Relaxed structures: Sr2HfPbO6

In Sr2HfPbO6, every Pb atom was replaced by Zr or Sn. Each began in the structure of Sr2HfPbO6, and the atoms and the lattice relaxed within its symmetry.

Sr2HfSnO6 (P4/mmm), unstable to distortion according to a learned potential, relaxed in PBE (GPAW):
{"group": "P4/mmm", "cell": {"a": 4.14, "c": 8.217}, "sites": [["Hf", "1b", 0, 0, 0.5], ["O", "2e", 0, 0.5, 0.5], ["O", "2f", 0, 0.5, 0], ["O", "2g", 0, 0, 0.2477], ["Sn", "1a", 0, 0, 0], ["Sr", "2h", 0.5, 0.5, 0.2462]]}
